Relaxed structures: NbV2

The amount of Mo in NbV2 was varied, by putting it in place of one V atom (6-fold site) in cells of 36 and 12 atoms. In each cell the atoms and the lattice relaxed.

NbV2 (P63/mmc), relaxed in PBEsol (our DFT code):
{"group": "P6_3/mmc", "cell": {"a": 5.047, "c": 8.006}, "sites": [["Nb", "4f", "1/3", "2/3", 0.0615], ["V", "2a", 0, 0, 0], ["V", "6h", 0.1693, 0.3386, 0.75]]}

NbV2 (P63/mmc), relaxed in WC (GPAW):
{"group": "P6_3/mmc", "cell": {"a": 5.05, "c": 8.053}, "sites": [["Nb", "4f", "1/3", "2/3", 0.0617], ["V", "2a", 0, 0, 0], ["V", "6h", 0.1695, 0.339, 0.75]]}

NbV2 (P63/mmc), relaxed in HSE06 (our DFT code):
{"group": "P6_3/mmc", "cell": {"a": 5.082, "c": 7.956}, "sites": [["Nb", "4f", "1/3", "2/3", 0.0612], ["V", "2a", 0, 0, 0], ["V", "6h", 0.1693, 0.3387, 0.75]]}

Mo substituting for V (6-fold site) in NbV2 (P63/mmc), 4.17% Mo, relaxed in r2SCAN (our DFT code):
{"group": "P-31m", "cell": {"a": 8.855, "c": 8.034}, "sites": [["Mo", "1a", 0, 0, 0], ["Nb", "6k", 0, 0.3336, 0.4387], ["Nb", "6k", 0, 0.3356, 0.0618], ["V", "1b", 0, 0, 0.5], ["V", "2c", "1/3", "2/3", 0], ["V", "2d", "1/3", "2/3", 0.5], ["V", "6k", 0, 0.1708, 0.7484], ["V", "12l", 0.1643, 0.4974, 0.7497]]}

Mo substituting for V (6-fold site) in NbV2 (P63/mmc), 4.17% Mo, relaxed in PBEsol (our DFT code):
{"group": "P-31m", "cell": {"a": 8.777, "c": 7.986}, "sites": [["Mo", "1a", 0, 0, 0], ["Nb", "6k", 0, 0.3338, 0.4387], ["Nb", "6k", 0, 0.3354, 0.0618], ["V", "1b", 0, 0, 0.5], ["V", "2c", "1/3", "2/3", 0], ["V", "2d", "1/3", "2/3", 0.5], ["V", "6k", 0, 0.1709, 0.7478], ["V", "12l", 0.1643, 0.4974, 0.7497]]}

Mo substituting for V (6-fold site) in NbV2 (P63/mmc), 4.17% Mo, relaxed in HSE06 (our DFT code):
{"group": "P-31m", "cell": {"a": 8.82, "c": 7.972}, "sites": [["Mo", "1a", 0, 0, 0], ["Nb", "6k", 0, 0.3335, 0.439], ["Nb", "6k", 0, 0.3353, 0.0615], ["V", "1b", 0, 0, 0.5], ["V", "2c", "1/3", "2/3", 0], ["V", "2d", "1/3", "2/3", 0.5], ["V", "6k", 0, 0.171, 0.7483], ["V", "12l", 0.1643, 0.4975, 0.7498]]}

Mo substituting for V (6-fold site) in NbV2 (P63/mmc), 12.5% Mo, relaxed in r2SCAN (our DFT code):
{"group": "P-3m1", "cell": {"a": 5.149, "c": 8.012}, "sites": [["Mo", "1a", 0, 0, 0], ["Nb", "2d", "1/3", "2/3", 0.0621], ["Nb", "2d", "1/3", "2/3", 0.439], ["V", "1b", 0, 0, 0.5], ["V", "6i", 0.1705, 0.341, 0.7481]]}

Mo substituting for V (6-fold site) in NbV2 (P63/mmc), 12.5% Mo, relaxed in PBEsol (our DFT code):
{"group": "P-3m1", "cell": {"a": 5.105, "c": 7.96}, "sites": [["Mo", "1a", 0, 0, 0], ["Nb", "2d", "1/3", "2/3", 0.0621], ["Nb", "2d", "1/3", "2/3", 0.439], ["V", "1b", 0, 0, 0.5], ["V", "6i", 0.1705, 0.341, 0.7476]]}

Mo substituting for V (6-fold site) in NbV2 (P63/mmc), 12.5% Mo, relaxed in WC (GPAW):
{"group": "P-3m1", "cell": {"a": 5.108, "c": 8.003}, "sites": [["Mo", "1a", 0, 0, 0], ["Nb", "2d", "1/3", "2/3", 0.0622], ["Nb", "2d", "1/3", "2/3", 0.439], ["V", "1b", 0, 0, 0.5], ["V", "6i", 0.1706, 0.3412, 0.7475]]}

Mo substituting for V (6-fold site) in NbV2 (P63/mmc), 12.5% Mo, relaxed in HSE06 (our DFT code):
{"group": "P-3m1", "cell": {"a": 5.127, "c": 7.959}, "sites": [["Mo", "1a", 0, 0, 0], ["Nb", "2d", "1/3", "2/3", 0.0619], ["Nb", "2d", "1/3", "2/3", 0.4395], ["V", "1b", 0, 0, 0.5], ["V", "6i", 0.1706, 0.3412, 0.748]]}
